Relaxed structures: ScNi2Si3

In ScNi2Si3, every Sc atom was replaced by Mg, Ti, Er or Lu. Each began in the structure of ScNi2Si3, and the atoms and the lattice relaxed within its symmetry.

MgNi2Si3 (I4/mmm), relaxed in PBEsol (VASP):
{"group": "I4/mmm", "cell": {"a": 3.796, "c": 23.455}, "sites": [["Mg", "4e", 0, 0, 0.153], ["Ni", "4d", 0, 0.5, 0.25], ["Ni", "4e", 0, 0, 0.3993], ["Si", "4e", 0, 0, 0.304], ["Si", "8g", 0, 0.5, 0.0505]]}

TiNi2Si3 (I4/mmm), relaxed in PBEsol (VASP):
{"group": "I4/mmm", "cell": {"a": 3.7, "c": 23.135}, "sites": [["Ni", "4d", 0, 0.5, 0.25], ["Ni", "4e", 0, 0, 0.3989], ["Si", "4e", 0, 0, 0.3055], ["Si", "8g", 0, 0.5, 0.0509], ["Ti", "4e", 0, 0, 0.1492]]}

LuNi2Si3 (I4/mmm), relaxed in PBEsol (VASP):
{"group": "I4/mmm", "cell": {"a": 3.826, "c": 23.564}, "sites": [["Lu", "4e", 0, 0, 0.1505], ["Ni", "4d", 0, 0.5, 0.25], ["Ni", "4e", 0, 0, 0.4007], ["Si", "4e", 0, 0, 0.3044], ["Si", "8g", 0, 0.5, 0.0501]]}

LuNi2Si3 (I4/mmm), held on the lattice of ScNi2Si3, relaxed in r2SCAN (VASP):
{"group": "I4/mmm", "cell": {"a": 3.784, "c": 23.556}, "sites": [["Lu", "4e", 0, 0, 0.1501], ["Ni", "4d", 0, 0.5, 0.25], ["Ni", "4e", 0, 0, 0.4009], ["Si", "4e", 0, 0, 0.3051], ["Si", "8g", 0, 0.5, 0.0497]]}

LuNi2Si3 (I4/mmm), held on the lattice of ScNi2Si3, relaxed in PBEsol (VASP):
{"group": "I4/mmm", "cell": {"a": 3.763, "c": 23.536}, "sites": [["Lu", "4e", 0, 0, 0.1498], ["Ni", "4d", 0, 0.5, 0.25], ["Ni", "4e", 0, 0, 0.4004], ["Si", "4e", 0, 0, 0.3051], ["Si", "8g", 0, 0.5, 0.0497]]}
